Relaxed structures: SnGeO3

A uniaxial stress strained SnGeO3 along [11-20]. Positive strain is tensile. Indices refer to the conventional cell of the ordered crystal (R-3). The atoms and the rest of the lattice relaxed, so that the only stress is the imposed one.

SnGeO3 (R-3), relaxed in r2SCAN+rVV10 (VASP):
{"group": "R-3", "cell": {"a": 4.932, "c": 20.724}, "sites": [["Ge", "6c", 0, 0, 0.3332], ["O", "18f", 0.0006, 0.3637, 0.0503], ["Sn", "6c", 0, 0, 0.1065]]}

SnGeO3 (R-3), relaxed in rev-vdW-DF2 (VASP):
{"group": "R-3", "cell": {"a": 4.995, "c": 20.969}, "sites": [["Ge", "6c", 0, 0, 0.3333], ["O", "18f", 0.0004, 0.366, 0.0503], ["Sn", "6c", 0, 0, 0.1055]]}

SnGeO3 (R-3), -1% uniaxial strain along [11-20], relaxed in r2SCAN+rVV10 (VASP):
{"group": "P-1", "cell": {"a": 4.883, "b": 4.932, "c": 7.476, "alpha": 90.51, "beta": 108.77, "gamma": 119.67}, "sites": [["Ge", "2i", 0.3341, 0.6678, 0.0005], ["O", "2i", 0.0987, 0.687, 0.1509], ["O", "2i", 0.2627, 0.9485, 0.8493], ["O", "2i", 0.463, 0.4141, 0.1508], ["Sn", "2i", 0.2134, 0.1079, 0.3196]]}

SnGeO3 (R-3), -1% uniaxial strain along [11-20], relaxed in rev-vdW-DF2 (VASP):
{"group": "P-1", "cell": {"a": 4.945, "b": 4.995, "c": 7.57, "alpha": 70.87, "beta": 71.17, "gamma": 60.33}, "sites": [["Ge", "2i", 0.3338, 0.3323, 0.0002], ["O", "2i", 0.049, 0.4165, 0.8492], ["O", "2i", 0.3162, 0.9488, 0.1507], ["O", "2i", 0.4145, 0.6846, 0.8491], ["Sn", "2i", 0.1051, 0.1067, 0.6836]]}

SnGeO3 (R-3), +1% uniaxial strain along [11-20], relaxed in r2SCAN+rVV10 (VASP):
{"group": "P-1", "cell": {"a": 4.933, "b": 4.933, "c": 7.447, "alpha": 109.23, "beta": 90.24, "gamma": 119.34}, "sites": [["Ge", "2i", 0.3327, 0.6668, 0.9995], ["O", "2i", 0.0499, 0.7362, 0.1509], ["O", "2i", 0.3142, 0.9016, 0.849], ["O", "2i", 0.4137, 0.4641, 0.1512], ["Sn", "2i", 0.107, 0.2121, 0.3192]]}

SnGeO3 (R-3), +1% uniaxial strain along [11-20], relaxed in rev-vdW-DF2 (VASP):
{"group": "P-1", "cell": {"a": 4.995, "b": 4.996, "c": 7.533, "alpha": 109.3, "beta": 90.2, "gamma": 119.34}, "sites": [["Ge", "2i", 0.3329, 0.6671, 0.9999], ["O", "2i", 0.0496, 0.734, 0.1511], ["O", "2i", 0.3165, 0.9011, 0.8488], ["O", "2i", 0.4162, 0.4667, 0.1514], ["Sn", "2i", 0.1058, 0.2105, 0.3165]]}

SnGeO3 (R-3), +2% uniaxial strain along [11-20], relaxed in r2SCAN+rVV10 (VASP):
{"group": "P-1", "cell": {"a": 4.934, "b": 4.934, "c": 7.422, "alpha": 109.21, "beta": 90.48, "gamma": 118.7}, "sites": [["Ge", "2i", 0.3323, 0.6673, 0.9996], ["O", "2i", 0.049, 0.7351, 0.1509], ["O", "2i", 0.3148, 0.9029, 0.8489], ["O", "2i", 0.4143, 0.4643, 0.1516], ["Sn", "2i", 0.1075, 0.2115, 0.3191]]}

SnGeO3 (R-3), +2% uniaxial strain along [11-20], relaxed in rev-vdW-DF2 (VASP):
{"group": "P-1", "cell": {"a": 4.997, "b": 4.997, "c": 7.508, "alpha": 109.25, "beta": 90.44, "gamma": 118.69}, "sites": [["Ge", "2i", 0.3324, 0.6675, 0.9999], ["O", "2i", 0.0488, 0.7329, 0.1511], ["O", "2i", 0.3171, 0.9025, 0.8487], ["O", "2i", 0.4167, 0.4667, 0.1518], ["Sn", "2i", 0.1063, 0.2097, 0.3163]]}

SnGeO3 (R-3), +2% uniaxial strain along [11-20], other dimensions held, relaxed in r2SCAN+rVV10 (VASP):
{"group": "P-1", "cell": {"a": 4.957, "b": 4.957, "c": 7.472, "alpha": 70.83, "beta": 70.83, "gamma": 60.99}, "sites": [["Ge", "2i", 0.3325, 0.3326, 0.0005], ["O", "2i", 0.0511, 0.6858, 0.8501], ["O", "2i", 0.3153, 0.585, 0.1504], ["O", "2i", 0.4137, 0.05, 0.8501], ["Sn", "2i", 0.1031, 0.1081, 0.6837]]}

SnGeO3 (R-3), +2% uniaxial strain along [11-20], other dimensions held, relaxed in rev-vdW-DF2 (VASP):
{"group": "P-1", "cell": {"a": 5.021, "b": 5.021, "c": 7.559, "alpha": 70.8, "beta": 70.8, "gamma": 60.99}, "sites": [["Ge", "2i", 0.3327, 0.3326, 0.0001], ["O", "2i", 0.05, 0.416, 0.8499], ["O", "2i", 0.3162, 0.9492, 0.1501], ["O", "2i", 0.4175, 0.6825, 0.8494], ["Sn", "2i", 0.1071, 0.102, 0.6866]]}
